Relaxed structures: Al2BP3

In Al2BP3, every Al atom was replaced by Ga or In. Each began in the structure of Al2BP3, and the atoms and the lattice relaxed within its symmetry.

Al2BP3 (Imm2), relaxed in optB88-vdW (VASP):
{"group": "Imm2", "cell": {"a": 3.625, "b": 11.004, "c": 5.273}, "sites": [["Al", "4d", 0, 0.1627, 0.0012], ["B", "2b", 0, 0.5, 0.0067], ["P", "2a", 0, 0, 0.2982], ["P", "4d", 0, 0.3509, 0.2214]]}

Al2BP3 (Imm2), relaxed in rMS-RPBEl (VASP):
{"group": "Imm2", "cell": {"a": 3.623, "b": 11.018, "c": 5.283}, "sites": [["Al", "4d", 0, 0.1627, 0.0014], ["B", "2b", 0, 0.5, 0.0063], ["P", "2a", 0, 0, 0.299], ["P", "4d", 0, 0.3511, 0.2209]]}

Ga2BP3 (Imm2), relaxed in optB88-vdW (VASP):
{"group": "Imm2", "cell": {"a": 3.632, "b": 10.956, "c": 5.248}, "sites": [["B", "2b", 0, 0.5, 0.0072], ["Ga", "4d", 0, 0.1624, 0.0003], ["P", "2a", 0, 0, 0.2993], ["P", "4d", 0, 0.351, 0.2215]]}

Ga2BP3 (Imm2), relaxed in rMS-RPBEl (VASP):
{"group": "Imm2", "cell": {"a": 3.626, "b": 10.922, "c": 5.24}, "sites": [["B", "2b", 0, 0.5, 0.0074], ["Ga", "4d", 0, 0.1609, 0.9995], ["P", "2a", 0, 0, 0.3], ["P", "4d", 0, 0.3502, 0.2218]]}

Ga2BP3 (Imm2), relaxed in LDA (SIESTA):
{"group": "Imm2", "cell": {"a": 3.578, "b": 10.817, "c": 5.177}, "sites": [["B", "2b", 0, 0.5, 0.0047], ["Ga", "4d", 0, 0.1625, 0.0012], ["P", "2a", 0, 0, 0.2993], ["P", "4d", 0, 0.3507, 0.2218]]}

In2BP3 (Imm2), relaxed in optB88-vdW (VASP):
{"group": "Imm2", "cell": {"a": 3.8, "b": 11.557, "c": 5.632}, "sites": [["B", "2b", 0, 0.5, 0.9877], ["In", "4d", 0, 0.16, 0.9977], ["P", "2a", 0, 0, 0.6804], ["P", "4d", 0, 0.3581, 0.7932]]}

In2BP3 (Imm2), relaxed in r2SCAN (VASP):
{"group": "Imm2", "cell": {"a": 3.776, "b": 11.489, "c": 5.59}, "sites": [["B", "2b", 0, 0.5, 0.0117], ["In", "4d", 0, 0.1603, 0.0024], ["P", "2a", 0, 0, 0.3181], ["P", "4d", 0, 0.3577, 0.2077]]}

In2BP3 (Imm2), relaxed in rMS-RPBEl (VASP):
{"group": "Imm2", "cell": {"a": 3.789, "b": 11.544, "c": 5.626}, "sites": [["B", "2b", 0, 0.5, 0.0113], ["In", "4d", 0, 0.1601, 0.0024], ["P", "2a", 0, 0, 0.3189], ["P", "4d", 0, 0.3578, 0.2074]]}

In2BP3 (Imm2), relaxed in HSE06 (VASP):
{"group": "Imm2", "cell": {"a": 3.757, "b": 11.468, "c": 5.586}, "sites": [["B", "2b", 0, 0.5, 0.9894], ["In", "4d", 0, 0.1603, 0.9971], ["P", "2a", 0, 0, 0.6813], ["P", "4d", 0, 0.3578, 0.7925]]}

In2BP3 (Imm2), relaxed in LDA (SIESTA):
{"group": "Imm2", "cell": {"a": 3.73, "b": 11.392, "c": 5.542}, "sites": [["B", "2b", 0, 0.5, 0.0084], ["In", "4d", 0, 0.16, 0.0035], ["P", "2a", 0, 0, 0.3194], ["P", "4d", 0, 0.3575, 0.2077]]}

Ga2BP3 (Imm2), held on the lattice of Al2BP3, relaxed in PBEsol (Quantum ESPRESSO):
{"group": "Imm2", "cell": {"a": 3.584, "b": 10.936, "c": 5.248}, "sites": [["B", "2b", 0, 0.5, 0.0062], ["Ga", "4d", 0, 0.1624, 0.0014], ["P", "2a", 0, 0, 0.2996], ["P", "4d", 0, 0.351, 0.2207]]}

Ga2BP3 (Imm2), held on the lattice of Al2BP3, relaxed in optB88-vdW (VASP):
{"group": "Imm2", "cell": {"a": 3.625, "b": 11.004, "c": 5.273}, "sites": [["B", "2b", 0, 0.5, 0.9925], ["Ga", "4d", 0, 0.1624, 0.9994], ["P", "2a", 0, 0, 0.701], ["P", "4d", 0, 0.351, 0.7789]]}

Ga2BP3 (Imm2), held on the lattice of Al2BP3, relaxed in r2SCAN (VASP):
{"group": "Imm2", "cell": {"a": 3.605, "b": 10.959, "c": 5.251}, "sites": [["B", "2b", 0, 0.5, 0.0073], ["Ga", "4d", 0, 0.1625, 0.0007], ["P", "2a", 0, 0, 0.2977], ["P", "4d", 0, 0.3505, 0.2218]]}

Ga2BP3 (Imm2), held on the lattice of Al2BP3, relaxed in rMS-RPBEl (VASP):
{"group": "Imm2", "cell": {"a": 3.623, "b": 11.018, "c": 5.283}, "sites": [["B", "2b", 0, 0.5, 0.9918], ["Ga", "4d", 0, 0.1617, 0.0004], ["P", "2a", 0, 0, 0.7008], ["P", "4d", 0, 0.3505, 0.7783]]}

Ga2BP3 (Imm2), held on the lattice of Al2BP3, relaxed in HSE06 (VASP):
{"group": "Imm2", "cell": {"a": 3.59, "b": 10.942, "c": 5.249}, "sites": [["B", "2b", 0, 0.5, 0.0066], ["Ga", "4d", 0, 0.1624, 0.0012], ["P", "2a", 0, 0, 0.2991], ["P", "4d", 0, 0.351, 0.221]]}

Ga2BP3 (Imm2), held on the lattice of Al2BP3, relaxed in LDA (SIESTA):
{"group": "Imm2", "cell": {"a": 3.574, "b": 10.904, "c": 5.228}, "sites": [["B", "2b", 0, 0.5, 0.0055], ["Ga", "4d", 0, 0.1624, 0.0015], ["P", "2a", 0, 0, 0.2988], ["P", "4d", 0, 0.3507, 0.2213]]}
